Relaxed structures: CuGaSe2

In CuGaSe2, a fraction x of the Ga atoms was replaced by Tl. Every composition used one cell of 8 atoms with 2 of these sites, and the atoms and the lattice relaxed.

Cu2TlGaSe4 (I-4), relaxed in PBEsol (VASP):
{"group": "I-4", "cell": {"a": 5.698, "c": 11.483}, "sites": [["Cu", "2a", 0, 0, 0], ["Cu", "2c", 0, 0.5, 0.25], ["Ga", "2b", 0, 0, 0.5], ["Se", "8g", 0.2227, 0.7297, 0.1164], ["Tl", "2d", 0, 0.5, 0.75]]}

Cu2TlGaSe4 (I-4), relaxed in LDA (GPAW):
{"group": "I-4", "cell": {"a": 5.638, "c": 11.353}, "sites": [["Cu", "2a", 0, 0, 0], ["Cu", "2c", 0, 0.5, 0.25], ["Ga", "2b", 0, 0, 0.5], ["Se", "8g", 0.2219, 0.7313, 0.1171], ["Tl", "2d", 0, 0.5, 0.75]]}
